Relaxed structures: Sc4SbTe4

One point defect at a time was put into Sc4SbTe4: Te vacancy (5-fold site); Te vacancy (4-fold site). The perfect cell has 27 atoms. Its lattice was held, and the atoms relaxed.

A neutral Te vacancy (5-fold site) in Sc4SbTe4 (C2/m), 27-atom cell, relaxed in r2SCAN (VASP):
26
Lattice="-6.9124 -6.2176 -0.0031 -6.9124 6.2176 -0.0031 5.1123 0 -8.8273" pbc="T T T"
Sc -3.647 -4.14 -7.954
Sc -3.647 -0.005 -7.954
Sc -3.676 4.145 -7.928
Te 1.34 -0.003 -7.061
Te -5.572 2.076 -7.064
Te -5.562 -2.073 -7.045
Sc -0.605 -2.073 -6.152
Sc -7.504 -0.002 -6.168
Sc -0.592 2.074 -6.165
Te -2.465 -4.139 -5.273
Te -2.465 -0.006 -5.273
Te -2.461 4.145 -5.312
Te -6.219 -4.119 -3.533
Te -6.219 -0.026 -3.533
Te -6.311 4.145 -3.513
Sc -8.123 -2.073 -2.671
Sc -1.161 0.07 -2.698
Sc -8.074 2.003 -2.702
Te -10.057 0.023 -1.786
Te -3.145 2.049 -1.783
Sc -5.088 -4.193 -0.851
Sc -5.088 0.047 -0.851
Sc -5.048 4.145 -0.876
Sb -6.884 -2.073 -0.014
Sb -0.022 -0.015 -0.006
Sb -6.934 2.088 -0.009

A neutral Te vacancy (5-fold site) in Sc4SbTe4 (C2/m), 27-atom cell, relaxed in PBEsol (VASP):
26
Lattice="-6.7891 -6.1069 -0.0072 -6.7891 6.1069 -0.0072 5.0158 0 -8.6655" pbc="T T T"
Sc -3.617 -4.068 -7.834
Sc -3.617 -0.003 -7.834
Sc -3.635 4.071 -7.773
Te -5.457 -2.036 -6.866
Te 1.311 0.003 -6.886
Te -5.478 2.033 -6.893
Sc -7.395 -0.009 -6.054
Sc -0.619 -2.036 -6.027
Sc -0.606 2.045 -6.046
Te -2.486 -4.068 -5.161
Te -2.486 -0.003 -5.161
Te -2.486 4.071 -5.188
Te -6.047 -4.046 -3.5
Te -6.047 -0.026 -3.5
Te -6.127 4.071 -3.479
Sc -1.113 0.072 -2.682
Sc -7.902 1.964 -2.689
Sc -7.956 -2.036 -2.636
Te -9.884 0.021 -1.812
Te -3.095 2.014 -1.804
Sc -4.984 -4.124 -0.828
Sc -4.984 0.053 -0.828
Sc -4.926 4.071 -0.844
Sb -6.761 -2.036 -0.016
Sb -0.026 -0.021 -0.012
Sb -6.815 2.056 -0.019

A neutral Te vacancy (4-fold site) in Sc4SbTe4 (C2/m), 27-atom cell, relaxed in r2SCAN (VASP):
26
Lattice="-6.9124 -6.2176 -0.0031 -6.9124 6.2176 -0.0031 5.1123 0 -8.8273" pbc="T T T"
Sc -3.633 0 -7.971
Sc -3.627 -4.137 -7.949
Sc -3.627 4.137 -7.949
Te -5.552 -2.063 -7.023
Te 1.378 0 -6.961
Te -5.552 2.063 -7.023
Sc -7.513 0 -6.355
Sc -0.614 -2.077 -6.162
Sc -0.614 2.077 -6.162
Te -2.399 -4.199 -5.291
Te -2.471 0 -5.307
Te -2.399 4.199 -5.291
Te -6.265 -4.104 -3.539
Te -6.265 4.104 -3.539
Sc -1.195 0 -2.707
Sc -8.236 -2.178 -2.628
Sc -8.236 2.178 -2.628
Te -3.189 -2.033 -1.786
Te -10.042 0 -1.804
Te -3.189 2.033 -1.786
Sc -5.056 -4.153 -0.884
Sc -5.056 4.153 -0.884
Sc -5 0 -0.695
Sb -0.026 0 -0.056
Sb -6.905 -2.063 -0.034
Sb -6.905 2.063 -0.034

A neutral Te vacancy (4-fold site) in Sc4SbTe4 (C2/m), 27-atom cell, relaxed in PBEsol (VASP):
26
Lattice="-6.7891 -6.1069 -0.0072 -6.7891 6.1069 -0.0072 5.0158 0 -8.6655" pbc="T T T"
Sc -3.593 0 -7.863
Sc -3.595 -4.065 -7.83
Sc -3.595 4.065 -7.83
Te -5.442 -2.025 -6.85
Te -5.442 2.025 -6.85
Te 1.383 0 -6.743
Sc -7.4 0 -6.261
Sc -0.618 -2.042 -6.042
Sc -0.618 2.042 -6.042
Te -2.418 -4.125 -5.184
Te -2.482 0 -5.21
Te -2.418 4.125 -5.184
Te -6.093 -4.045 -3.498
Te -6.093 4.045 -3.498
Sc -1.168 0 -2.684
Sc -8.089 -2.197 -2.594
Sc -8.089 2.197 -2.594
Te -3.163 -1.977 -1.803
Te -9.85 0 -1.842
Te -3.163 1.977 -1.803
Sc -4.931 -4.087 -0.849
Sc -4.931 4.087 -0.849
Sc -4.86 0 -0.609
Sb -0.031 0 -0.075
Sb -6.775 -2.031 -0.043
Sb -6.775 2.031 -0.043
